Computed properties of Ti3Cu5Al2 (P4/mmm)

This crystal was derived from Ti3Co5Al2 (P4/mmm; itself made from TiCo by substitution) by replacing Co by Cu.

How was it computed?
r2SCAN: meta-GGA DFT (VASP), gave the structure
SevenNet-0: machine-learned potential, relaxed for itself

Computing times, on virtual CPUs of a shared Intel Xeon server
Method | k-points | One run
r2SCAN (VASP) | 10×10×2 | not given
r2SCAN (GPAW) | 10×10×2 | 3.3 min on 8 CPUs
SevenNet-0 | n/a | under 1 s on 1 CPU
One run is the wall time to compute the 10-atom cell from scratch, at fixed geometry with those k-points, plus any analysis of its bands, orbitals and charges, which differs between methods.

In a related crystal, the density of states at E_F still moved on a denser k-mesh. The density of states is a broadened average over interpolated bands, and can be 20% or more from the value at the Fermi level itself.

Where are the atoms?
The crystal is tetragonal (P4/mmm). Its primitive cell in extended XYZ format, in Å:
10
Lattice="-2.8632 0 0 0 -2.8632 0 0 0 16.6646" pbc="T T T"
Al 0 0 11.628
Al 0 0 5.037
Ti 0 0 14.909
Ti 0 0 1.756
Ti 0 0 8.332
Cu -1.432 -1.432 13.141
Cu -1.432 -1.432 0
Cu -1.432 -1.432 3.524
Cu -1.432 -1.432 6.559
Cu -1.432 -1.432 10.106

What does the calculation predict?
Property | Method and value
Formation energy (eV/atom) | r2SCAN gives −0.164, SevenNet-0 gives −0.195
Volume per atom (Å³) | r2SCAN gives 13.66, SevenNet-0 gives 14.10
Bulk modulus (GPa) | SevenNet-0 gives 120
Density of states at E_F (states/eV per atom) | r2SCAN gives 0.91

It has no band gap in r2SCAN, and the states at the Fermi level are mainly Ti d. The force field EAM disagrees on the bulk modulus, giving 86 GPa.

What is known of its stability?
At 0 K, SevenNet-0 finds it unstable, with imaginary vibration in a supercell of 40 atoms (down to 54i cm⁻¹).